Gd3CuSiS7 (P63)

The starting structure is Materials Project mp-1191406.

Method
VASP relaxed the atoms and the lattice in PBE+U, with PBE PAW potentials (Si, S, Cu, Gd), a 520 eV cutoff, Gaussian smearing of 0.05 eV, U = 6 eV on Gd f and 3×3×4 k-points along the computed cell's own vectors. The spins are collinear and spin–orbit coupling is left out, so no moment has an orbital part. An atom's moment is the part within a sphere round it, so the atoms' moments needn't add up to the cell's. In a test, a search of spin orders like the one below ended with antiparallel spins for three in four known antiferromagnets, and with parallel ones for seven in eight ferromagnets.

Computing times, on virtual CPUs of a shared Intel Xeon server
Method | k-points | Work | Runs | Total CPU time
PBE+U (VASP) | 3×3×4 | 1 cell of 24 atoms, relaxed | 4 | 16 h
A total includes any relaxation, mostly from another method's geometry, and further runs for band edges, spin states, other properties or references, whose cells and meshes can differ.

The PBE+U formation energy is against the pure elements, each relaxed by the same method. It includes the fitted corrections of Wang et al. (2021) that the Materials Project uses: −0.503 eV for each S. In a test on known compounds, such values lay typically 0.05 eV per atom from measured enthalpies, and over 0.18 in one case of ten. It doesn't show whether the crystal is stable against other compounds.

Results
Property | Method and value
Net spin moment of the 24-atom cell | PBE+U gives 42.00 μB
Formation energy | PBE+U gives −1.811 eV/atom
Volume | PBE+U gives 20.79 Å³ per atom

In PBE+U the state given has parallel spins, and a gap at the computed k-points. Its spins started with sizes of 1 μB on Cu and 7 μB on Gd. The crystal was first relaxed from a start with parallel spins, and two other patterns of signs were then tried at that geometry. The first state is the one given. The nearest other had antiparallel spins that cancel, and lay within 1 meV per atom of Gd of it, above or below. So small a difference leaves the true order open. The relaxation kept the symmetry of the atoms and their starting spins. Any distortions of under 0.02 Å were then averaged out.

Structure
The crystal is hexagonal, P63 (No. 173), with a = 10.023 Å, c = 5.734 Å. These and the sites are of the conventional cell, and the computed one has 24 atoms.

Element | Site | Position | Spin moment in PBE+U (μB)
Si | 2b | 1/3, 2/3, 0.1618 | 0.00
S | 2b | 2/3, 1/3, 0.0302 | −0.02
S | 6c | 0.1089, 0.5232, 0.0141 | −0.02
S | 6c | 0.1644, 0.2555, 0.2717 | −0.04
Cu | 2a | 0, 0, 0.2853 | −0.02
Gd | 6c | 0.3566, 0.1266, 0.2503 | 6.86